Relaxed structures: HfZrTi2O8

One point defect at a time was put into HfZrTi2O8: O vacancy (site 1 of 2); Ti vacancy (site 1 of 2); Zr interstitial. The perfect cell has 24 atoms. Its lattice was held, and the atoms relaxed.

A neutral O vacancy (site 1 of 2) in HfZrTi2O8 (I-4), 24-atom cell, relaxed in PBE (VASP):
23
Lattice="-2.4919 2.4919 -5.2667 2.4919 -2.4919 -5.2667 -4.9838 -4.9838 0" pbc="T T T"
O -3.399 -3.648 -8.812
O -1.565 -1.36 -8.806
Ti -2.485 -4.965 -7.889
Ti -2.383 0.018 -7.822
O -3.801 -5.923 -6.967
O -1.214 -3.961 -6.965
O -3.82 -0.914 -6.982
O -3.96 -3.438 -6.18
O -1.24 -1.347 -6.223
Ti -2.518 -2.498 -5.378
Hf -4.964 -0.011 -5.257
Ti -2.462 2.455 -5.293
Hf -4.917 -5.048 -5.19
O -1.549 1.097 -4.461
O -1.623 -3.835 -4.447
O -3.405 -1.206 -4.369
O -3.435 -6.224 -4.252
O -4.088 -3.823 -3.523
O -0.878 -1.16 -3.485
Zr -2.461 -0.019 -2.661
Zr -2.486 -4.938 -2.638
O -3.632 -4.042 -0.908
O -1.346 -0.952 -0.899

A neutral Zr interstitial in HfZrTi2O8 (I-4), 24-atom cell, relaxed in PBE (VASP):
25
Lattice="-2.4919 2.4919 -5.2667 2.4919 -2.4919 -5.2667 -4.9838 -4.9838 0" pbc="T T T"
Ti -4.98 -4.862 -10.271
O -3.763 -3.72 -8.984
O -1.095 -1.252 -8.91
Zr -4.984 -2.492 -7.786
Zr 0 -2.492 -7.607
O -3.696 -5.856 -6.99
O -1.288 -4.112 -6.99
O -3.845 -0.835 -6.995
O -1.138 0.835 -6.995
O -3.728 -3.309 -6.271
O -1.156 -1.585 -6.1
Hf -0.278 -5.086 -5.439
Hf -4.705 -4.881 -5.439
Zr -2.492 0 -5.404
Ti -2.495 -2.614 -5.005
O -6.11 -3.668 -4.32
O -3.858 -1.316 -4.32
O -1.199 -3.756 -4.204
O 1.199 -1.228 -4.204
O -3.712 -3.755 -3.717
O -1.397 -1.24 -3.643
Ti -4.984 -2.492 -3.007
Ti 0 -2.492 -2.987
O -3.748 -4.167 -1.004
O -1.336 -0.907 -0.833
